Relaxed structures: ZnGa2GeO6

In ZnGa2GeO6, every Ga atom was replaced by Al, Sc or In. Each began in the structure of ZnGa2GeO6, and the atoms and the lattice relaxed within its symmetry.

ZnGa2GeO6 (P-3m1), relaxed in rVV10 (our DFT code):
{"group": "P-3m1", "cell": {"a": 3.088, "c": 13.977}, "sites": [["Ga", "2d", "1/3", "2/3", 0.289], ["Ge", "1a", 0, 0, 0], ["O", "2c", 0, 0, 0.2406], ["O", "2d", "1/3", "2/3", 0.0662], ["O", "2d", "1/3", "2/3", 0.4187], ["Zn", "1b", 0, 0, 0.5]]}

ZnGa2GeO6 (P-3m1), relaxed in LDA (CP2K):
{"group": "P-3m1", "cell": {"a": 3.011, "c": 13.652}, "sites": [["Ga", "2d", "1/3", "2/3", 0.2882], ["Ge", "1a", 0, 0, 0], ["O", "2c", 0, 0, 0.2383], ["O", "2d", "1/3", "2/3", 0.0655], ["O", "2d", "1/3", "2/3", 0.4189], ["Zn", "1b", 0, 0, 0.5]]}

ZnAl2GeO6 (P-3m1), relaxed in r2SCAN+D3(BJ) (our DFT code):
{"group": "P-3m1", "cell": {"a": 2.96, "c": 13.785}, "sites": [["Al", "2d", "1/3", "2/3", 0.2928], ["Ge", "1a", 0, 0, 0], ["O", "2c", 0, 0, 0.2509], ["O", "2d", "1/3", "2/3", 0.0668], ["O", "2d", "1/3", "2/3", 0.4155], ["Zn", "1b", 0, 0, 0.5]]}

ZnAl2GeO6 (P-3m1), relaxed in rVV10 (our DFT code):
{"group": "P-3m1", "cell": {"a": 3.024, "c": 13.807}, "sites": [["Al", "2d", "1/3", "2/3", 0.2902], ["Ge", "1a", 0, 0, 0], ["O", "2c", 0, 0, 0.2498], ["O", "2d", "1/3", "2/3", 0.0688], ["O", "2d", "1/3", "2/3", 0.4146], ["Zn", "1b", 0, 0, 0.5]]}

ZnAl2GeO6 (P-3m1), relaxed in BEEF-vdW (VASP):
{"group": "P-3m1", "cell": {"a": 3.013, "c": 14.6}, "sites": [["Al", "2d", "1/3", "2/3", 0.301], ["Ge", "1a", 0, 0, 0], ["O", "2c", 0, 0, 0.2613], ["O", "2d", "1/3", "2/3", 0.0647], ["O", "2d", "1/3", "2/3", 0.4183], ["Zn", "1b", 0, 0, 0.5]]}

ZnAl2GeO6 (P-3m1), relaxed in r2SCAN+D3(BJ)-ATM (our DFT code):
{"group": "P-3m1", "cell": {"a": 2.962, "c": 13.86}, "sites": [["Al", "2d", "1/3", "2/3", 0.2938], ["Ge", "1a", 0, 0, 0], ["O", "2c", 0, 0, 0.252], ["O", "2d", "1/3", "2/3", 0.0665], ["O", "2d", "1/3", "2/3", 0.4159], ["Zn", "1b", 0, 0, 0.5]]}

ZnSc2GeO6 (P-3m1), relaxed in rVV10 (our DFT code):
{"group": "P-3m1", "cell": {"a": 3.303, "c": 13.08}, "sites": [["Ge", "1a", 0, 0, 0], ["O", "2c", 0, 0, 0.2312], ["O", "2d", "1/3", "2/3", 0.0658], ["O", "2d", "1/3", "2/3", 0.4179], ["Sc", "2d", "1/3", "2/3", 0.2699], ["Zn", "1b", 0, 0, 0.5]]}

ZnSc2GeO6 (P-3m1), relaxed in BEEF-vdW (VASP):
{"group": "P-3m1", "cell": {"a": 3.276, "c": 13.859}, "sites": [["Ge", "1a", 0, 0, 0], ["O", "2c", 0, 0, 0.2406], ["O", "2d", "1/3", "2/3", 0.0626], ["O", "2d", "1/3", "2/3", 0.4205], ["Sc", "2d", "1/3", "2/3", 0.2817], ["Zn", "1b", 0, 0, 0.5]]}

ZnSc2GeO6 (P-3m1), relaxed in r2SCAN+D3(BJ)-ATM (our DFT code):
{"group": "P-3m1", "cell": {"a": 3.219, "c": 13.123}, "sites": [["Ge", "1a", 0, 0, 0], ["O", "2c", 0, 0, 0.2284], ["O", "2d", "1/3", "2/3", 0.0629], ["O", "2d", "1/3", "2/3", 0.4183], ["Sc", "2d", "1/3", "2/3", 0.274], ["Zn", "1b", 0, 0, 0.5]]}

ZnIn2GeO6 (P-3m1), unstable to distortion according to a learned potential, relaxed in rVV10 (our DFT code) (doubtful: two programs disagree under rVV10):
{"group": "P-3m1", "cell": {"a": 3.274, "c": 14.044}, "sites": [["Ge", "1a", 0, 0, 0], ["In", "2d", "1/3", "2/3", 0.2795], ["O", "2c", 0, 0, 0.2189], ["O", "2d", "1/3", "2/3", 0.0613], ["O", "2d", "1/3", "2/3", 0.4245], ["Zn", "1b", 0, 0, 0.5]]}

ZnIn2GeO6 (P-3m1), unstable to distortion according to a learned potential, relaxed in r2SCAN+D3(BJ)-ATM (our DFT code):
{"group": "P-3m1", "cell": {"a": 3.187, "c": 14.142}, "sites": [["Ge", "1a", 0, 0, 0], ["In", "2d", "1/3", "2/3", 0.2839], ["O", "2c", 0, 0, 0.2224], ["O", "2d", "1/3", "2/3", 0.0594], ["O", "2d", "1/3", "2/3", 0.4252], ["Zn", "1b", 0, 0, 0.5]]}

ZnIn2GeO6 (P-3m1), unstable to distortion according to a learned potential, relaxed in LDA (CP2K):
{"group": "P-3m1", "cell": {"a": 3.184, "c": 13.776}, "sites": [["Ge", "1a", 0, 0, 0], ["In", "2d", "1/3", "2/3", 0.28], ["O", "2c", 0, 0, 0.2164], ["O", "2d", "1/3", "2/3", 0.0603], ["O", "2d", "1/3", "2/3", 0.4254], ["Zn", "1b", 0, 0, 0.5]]}

ZnIn2GeO6 (P-3m1), held on the lattice of ZnGa2GeO6, relaxed in r2SCAN+D3(BJ) (our DFT code):
{"group": "P-3m1", "cell": {"a": 3.012, "c": 13.951}, "sites": [["Ge", "1a", 0, 0, 0], ["In", "2d", "1/3", "2/3", 0.2811], ["O", "2c", 0, 0, 0.21], ["O", "2d", "1/3", "2/3", 0.0628], ["O", "2d", "1/3", "2/3", 0.4223], ["Zn", "1b", 0, 0, 0.5]]}

ZnIn2GeO6 (P-3m1), held on the lattice of ZnGa2GeO6, relaxed in rVV10 (our DFT code):
{"group": "P-3m1", "cell": {"a": 3.088, "c": 13.977}, "sites": [["Ge", "1a", 0, 0, 0], ["In", "2d", "1/3", "2/3", 0.279], ["O", "2c", 0, 0, 0.2086], ["O", "2d", "1/3", "2/3", 0.0638], ["O", "2d", "1/3", "2/3", 0.4224], ["Zn", "1b", 0, 0, 0.5]]}

ZnIn2GeO6 (P-3m1), held on the lattice of ZnGa2GeO6, relaxed in BEEF-vdW (VASP):
{"group": "P-3m1", "cell": {"a": 3.079, "c": 14.721}, "sites": [["Ge", "1a", 0, 0, 0], ["In", "2d", "1/3", "2/3", 0.2871], ["O", "2c", 0, 0, 0.2186], ["O", "2d", "1/3", "2/3", 0.0615], ["O", "2d", "1/3", "2/3", 0.4239], ["Zn", "1b", 0, 0, 0.5]]}

ZnIn2GeO6 (P-3m1), held on the lattice of ZnGa2GeO6, relaxed in r2SCAN+D3(BJ)-ATM (our DFT code):
{"group": "P-3m1", "cell": {"a": 3.014, "c": 14.019}, "sites": [["Ge", "1a", 0, 0, 0], ["In", "2d", "1/3", "2/3", 0.2818], ["O", "2c", 0, 0, 0.2109], ["O", "2d", "1/3", "2/3", 0.0626], ["O", "2d", "1/3", "2/3", 0.4224], ["Zn", "1b", 0, 0, 0.5]]}
